Relaxed structures: LiBrF4

The amount of S in LiBrF4 was varied, by putting it in place of one Br atom in cells of 48 and 24 atoms. In each cell the atoms and the lattice relaxed.

LiBrF4 (I-4), relaxed in HSE06:
{"group": "I-4", "cell": {"a": 6.571, "c": 4.594}, "sites": [["Br", "2d", 0, 0.5, 0.75], ["F", "8g", 0.0686, 0.2207, 0.7554], ["Li", "2a", 0, 0, 0]]}

S substituting for Br in LiBrF4 (I-4), 12.5% S, spin-polarized, relaxed in HSE06:
{"group": "C2", "cell": {"a": 18.487, "b": 9.181, "c": 13.072, "beta": 134.86}, "sites": [["Br", "2a", 0, 0.8737, 0], ["Br", "2b", 0, 0.3743, 0.5], ["Br", "2b", 0, 0.8759, 0.5], ["Br", "4c", 0.249, 0.1252, 0.4981], ["Br", "4c", 0.2493, 0.6235, 0.0003], ["F", "4c", 0.0307, 0.3775, 0.9021], ["F", "4c", 0.0342, 0.3766, 0.3935], ["F", "4c", 0.0349, 0.8784, 0.3947], ["F", "4c", 0.0366, 0.8767, 0.8966], ["F", "4c", 0.1088, 0.1239, 0.3236], ["F", "4c", 0.1091, 0.6161, 0.8275], ["F", "4c", 0.1102, 0.1254, 0.8264], ["F", "4c", 0.1113, 0.6215, 0.3278], ["F", "4c", 0.1296, 0.3677, 0.1603], ["F", "4c", 0.1395, 0.871, 0.1759], ["F", "4c", 0.1399, 0.8737, 0.6751], ["F", "4c", 0.1401, 0.3715, 0.6738], ["F", "4c", 0.2148, 0.1238, 0.6045], ["F", "4c", 0.2162, 0.6241, 0.1078], ["F", "4c", 0.2166, 0.632, 0.6078], ["F", "4c", 0.2171, 0.1283, 0.1068], ["Li", "4c", 0.0009, 0.0004, 0.7514], ["Li", "4c", 0.0016, 0.4945, 0.2465], ["Li", "4c", 0.2476, 0.255, 0.2465], ["Li", "4c", 0.2498, 0.7485, 0.251], ["S", "2a", 0, 0.3436, 0]]}

S substituting for Br in LiBrF4 (I-4), 12.5% S, spin-polarized, relaxed in PBEsol:
{"group": "C2", "cell": {"a": 18.252, "b": 9.233, "c": 12.913, "beta": 134.83}, "sites": [["Br", "2a", 0, 0.8746, 0], ["Br", "2b", 0, 0.3741, 0.5], ["Br", "2b", 0, 0.876, 0.5], ["Br", "4c", 0.2491, 0.6235, 0.9998], ["Br", "4c", 0.2493, 0.1251, 0.4984], ["F", "4c", 0.0387, 0.3759, 0.9081], ["F", "4c", 0.0416, 0.3752, 0.3993], ["F", "4c", 0.0422, 0.8776, 0.4003], ["F", "4c", 0.0433, 0.8764, 0.9016], ["F", "4c", 0.107, 0.6171, 0.8187], ["F", "4c", 0.1073, 0.1248, 0.3158], ["F", "4c", 0.1086, 0.1265, 0.8184], ["F", "4c", 0.1093, 0.6224, 0.3192], ["F", "4c", 0.1313, 0.3674, 0.17], ["F", "4c", 0.1412, 0.8728, 0.1841], ["F", "4c", 0.1414, 0.8749, 0.6838], ["F", "4c", 0.1417, 0.3724, 0.6825], ["F", "4c", 0.2085, 0.1232, 0.6002], ["F", "4c", 0.2094, 0.6233, 0.1027], ["F", "4c", 0.2098, 0.6304, 0.6028], ["F", "4c", 0.2106, 0.127, 0.1024], ["Li", "4c", 0.0008, 0.0004, 0.7511], ["Li", "4c", 0.0014, 0.4933, 0.2463], ["Li", "4c", 0.248, 0.2552, 0.2472], ["Li", "4c", 0.2497, 0.7489, 0.2507], ["S", "2a", 0, 0.346, 0]]}

S substituting for Br in LiBrF4 (I-4), 12.5% S, spin-polarized, relaxed in r2SCAN:
{"group": "C2", "cell": {"a": 18.08, "b": 8.758, "c": 12.793, "beta": 134.81}, "sites": [["Br", "2a", 0, 0.8727, 0], ["Br", "2b", 0, 0.3747, 0.5], ["Br", "2b", 0, 0.8756, 0.5], ["Br", "4c", 0.2491, 0.1253, 0.4979], ["Br", "4c", 0.2495, 0.6236, 0.9996], ["F", "4c", 0.0431, 0.3753, 0.9132], ["F", "4c", 0.0469, 0.3748, 0.4048], ["F", "4c", 0.0473, 0.8759, 0.4056], ["F", "4c", 0.0482, 0.8734, 0.9066], ["F", "4c", 0.107, 0.1259, 0.3107], ["F", "4c", 0.1074, 0.6178, 0.814], ["F", "4c", 0.1081, 0.1283, 0.8141], ["F", "4c", 0.1096, 0.6243, 0.3156], ["F", "4c", 0.1302, 0.3715, 0.173], ["F", "4c", 0.141, 0.8726, 0.1887], ["F", "4c", 0.141, 0.8758, 0.6889], ["F", "4c", 0.1415, 0.3741, 0.6873], ["F", "4c", 0.2042, 0.121, 0.5958], ["F", "4c", 0.2053, 0.1264, 0.0977], ["F", "4c", 0.2054, 0.6217, 0.098], ["F", "4c", 0.2058, 0.6304, 0.5991], ["Li", "4c", 0.0008, 0.999, 0.7513], ["Li", "4c", 0.0012, 0.4929, 0.2459], ["Li", "4c", 0.2472, 0.2577, 0.2465], ["Li", "4c", 0.2499, 0.2487, 0.7491], ["S", "2a", 0, 0.3425, 0]]}

S substituting for Br in LiBrF4 (I-4), 25% S, spin-polarized, relaxed in HSE06:
24
Lattice="-6.5018 -0.0146 -4.5838 6.5018 0.0146 -4.5838 -0.0145 -6.5389 4.5838" pbc="T T T"
F 2.833 -1.834 -5.741
F -1.435 -0.464 -5.675
Li -0.029 -6.498 -4.514
Li -0.014 -0.032 -4.514
S -0.021 -3.265 -3.696
F -0.452 -4.957 -3.476
F 0.409 -1.572 -3.476
F 1.652 -3.69 -3.384
F -1.695 -2.839 -3.384
F 4.643 -2.803 -3.381
F -6.076 -1.442 -3.421
Li -3.198 -3.282 -2.297
Li 3.155 -3.247 -2.297
F 3.626 -4.681 -1.157
Br -3.28 -6.541 -1.111
Br 3.222 -6.527 -1.128
F -5.11 -6.08 -1.092
F 1.379 -6.121 -1.099
F -2.818 -4.71 -1.129
F 2.775 -1.819 -1.129
F -1.422 -0.408 -1.099
F -0.469 -5.101 1.162
F 1.816 -3.711 1.203
Br -0.021 -3.265 1.182

S substituting for Br in LiBrF4 (I-4), 25% S, spin-polarized, relaxed in PBEsol:
24
Lattice="-6.4381 -0.0167 -4.5983 6.4381 0.0167 -4.5983 -0.0167 -6.4727 4.5983" pbc="T T T"
F 2.727 -1.838 -5.752
F -1.397 -0.529 -5.703
Li -0.032 -6.438 -4.524
Li -0.012 -0.025 -4.524
S -0.022 -3.232 -3.684
F -0.542 -4.927 -3.488
F 0.498 -1.536 -3.488
F 1.659 -3.746 -3.407
F -1.704 -2.717 -3.407
F 4.579 -2.682 -3.4
F -5.928 -1.412 -3.418
Li -3.169 -3.248 -2.314
Li 3.124 -3.215 -2.314
F 3.666 -4.609 -1.154
Br -3.25 -6.476 -1.114
Br 3.188 -6.46 -1.134
F -5.086 -5.95 -1.104
F 1.341 -5.978 -1.113
F -2.722 -4.64 -1.122
F 2.678 -1.823 -1.122
F -1.386 -0.485 -1.113
F -0.555 -5.067 1.181
F 1.814 -3.764 1.199
Br -0.022 -3.232 1.19

S substituting for Br in LiBrF4 (I-4), 25% S, spin-polarized, relaxed in r2SCAN:
24
Lattice="-6.3749 -0.0195 -4.3648 6.3749 0.0195 -4.3648 -0.0195 -6.4123 4.3648" pbc="T T T"
F 2.645 -1.822 -5.451
F -1.378 -0.573 -5.423
Li -0.039 -6.371 -4.273
Li -0.008 -0.032 -4.273
S -0.024 -3.201 -3.538
F -0.598 -4.865 -3.287
F 0.55 -1.537 -3.287
F 1.629 -3.772 -3.245
F -1.676 -2.631 -3.245
F 4.535 -2.584 -3.241
F -5.8 -1.407 -3.236
Li -3.135 -3.219 -2.212
Li 3.088 -3.184 -2.212
Br -3.221 -6.417 -1.054
Br 3.154 -6.398 -1.075
F 1.322 -5.867 -1.063
F -5.044 -5.85 -1.058
F 3.683 -4.562 -1.086
F -1.369 -0.536 -1.063
F -2.653 -4.596 -1.048
F 2.605 -1.807 -1.048
F -0.622 -5.016 1.129
F 1.792 -3.799 1.124
Br -0.024 -3.201 1.124
